Relaxed structures: In2ScGaO6

In In2ScGaO6, one In atom in 8 (site 2 of 2) was replaced by Cd, Sn or Hg. All runs used one cell of 40 atoms, in which the atoms and the lattice relaxed.

Sn substituting for In (site 2 of 2) in In2ScGaO6 (R3), 1 in 8, relaxed in PBEsol:
{"group": "R3", "cell": {"a": 10.686, "c": 14.145}, "sites": [["Ga", "3a", 0, 0, 0.724], ["Ga", "9b", 0.1655, 0.8321, 0.0543], ["In", "3a", 0, 0, 0.0108], ["In", "9b", 0.1666, 0.8333, 0.3419], ["In", "9b", 0.1675, 0.3351, 0.8389], ["O", "9b", 0.005, 0.1859, 0.4547], ["O", "9b", 0.0073, 0.6907, 0.453], ["O", "9b", 0.0115, 0.862, 0.621], ["O", "9b", 0.0116, 0.3603, 0.6244], ["O", "9b", 0.0151, 0.8221, 0.9571], ["O", "9b", 0.0201, 0.1622, 0.121], ["O", "9b", 0.173, 0.0233, 0.7862], ["O", "9b", 0.178, 0.6937, 0.9571], ["Sc", "3a", 0, 0, 0.2252], ["Sc", "9b", 0.1684, 0.3372, 0.5579], ["Sn", "3a", 0, 0, 0.5097]]}

Hg substituting for In (site 2 of 2) in In2ScGaO6 (R3), 1 in 8, spin-polarized, relaxed in PBEsol:
{"group": "R3", "cell": {"a": 10.665, "c": 14.199}, "sites": [["Ga", "3a", 0, 0, 0.7214], ["Ga", "9b", 0.003, 0.5026, 0.7198], ["Hg", "3a", 0, 0, 0.5015], ["In", "3a", 0, 0, 0.009], ["In", "9b", 0.0003, 0.5, 0.5061], ["In", "9b", 0.0008, 0.4993, 0.0097], ["O", "9b", 0.0048, 0.1992, 0.4526], ["O", "9b", 0.0049, 0.6899, 0.4538], ["O", "9b", 0.0119, 0.3602, 0.6225], ["O", "9b", 0.0135, 0.8583, 0.6291], ["O", "9b", 0.0149, 0.822, 0.9566], ["O", "9b", 0.016, 0.1593, 0.1195], ["O", "9b", 0.1718, 0.0232, 0.7878], ["O", "9b", 0.1779, 0.6932, 0.9571], ["Sc", "3a", 0, 0, 0.2243], ["Sc", "9b", 0.0019, 0.5013, 0.2239]]}
